Relaxed structures: TiTaMnIr

The outermost plane of Ir on both faces of a (110) film of TiTaMnIr was replaced by Co, Pd or Pt. The film has 16 atoms in its cell. They relaxed, at the in-plane lattice that an earlier step gave it.

A (110) film of TiTaMnIr, about 9 Å thick, spin-polarized, relaxed in PBEsol:
16
Lattice="6.1247 0 0 0 4.3308 0 0 0 19.4977" pbc="T T F"
Ti 3.087 2.165 6.42
Ta 0.003 2.165 6.477
Ir 1.525 0 6.616
Mn 4.633 0 6.744
Ta 3.056 0 8.648
Ti 6.105 0 8.621
Mn 1.509 2.165 8.638
Ir 4.58 2.165 8.66
Ir 1.518 0 10.838
Ta 6.118 2.165 10.85
Mn 4.571 0 10.86
Ti 3.043 2.165 10.877
Mn 1.571 2.165 12.753
Ir 4.588 2.165 12.882
Ta 3.066 0 13.021
Ti 0.024 0 13.078

A (110) film of TiTaMnIr, about 9 Å thick, with Co for the outermost Ir, spin-polarized, relaxed in PBEsol:
16
Lattice="6.1247 0 0 0 4.3308 0 0 0 19.6567" pbc="T T F"
Ta 0.052 2.165 6.626
Ti 3.083 2.165 6.563
Co 1.485 0 6.833
Mn 4.643 0 6.829
Ta 3.032 0 8.696
Ti 6.117 0 8.7
Mn 1.507 2.165 8.727
Ir 4.58 2.165 8.757
Ir 1.517 0 10.899
Mn 4.569 0 10.93
Ti 3.055 2.165 10.957
Ta 6.094 2.165 10.961
Mn 1.581 2.165 12.828
Co 4.548 2.165 12.824
Ta 3.114 0 13.031
Ti 0.02 0 13.093

A (110) film of TiTaMnIr, about 9 Å thick, with Pd for the outermost Ir, relaxed in PBEsol:
16
Lattice="6.1247 0 0 0 4.3308 0 0 0 19.6567" pbc="T T F"
Ti 3.185 2.165 6.496
Pd 1.533 0 6.603
Ta 6.064 2.165 6.575
Mn 4.636 0 6.818
Ta 3.042 0 8.726
Ti 6.096 0 8.704
Mn 1.497 2.165 8.725
Ir 4.571 2.165 8.756
Ir 1.509 0 10.901
Mn 4.56 0 10.932
Ta 6.104 2.165 10.931
Ti 3.034 2.165 10.953
Mn 1.573 2.165 12.839
Ta 3.002 0 13.082
Pd 4.595 2.165 13.054
Ti 0.123 0 13.161

A (110) film of TiTaMnIr, about 9 Å thick, with Pt for the outermost Ir, relaxed in PBEsol:
16
Lattice="6.1247 0 0 0 4.3308 0 0 0 19.6567" pbc="T T F"
Ti 3.154 2.165 6.469
Ta 6.081 2.165 6.541
Pt 1.532 0 6.641
Mn 4.632 0 6.815
Ta 3.055 0 8.739
Ti 6.091 0 8.707
Mn 1.503 2.165 8.722
Ir 4.576 2.165 8.742
Ir 1.514 0 10.915
Mn 4.566 0 10.935
Ti 3.029 2.165 10.949
Ta 6.117 2.165 10.918
Mn 1.57 2.165 12.841
Pt 4.594 2.165 13.016
Ta 3.018 0 13.115
Ti 0.092 0 13.188
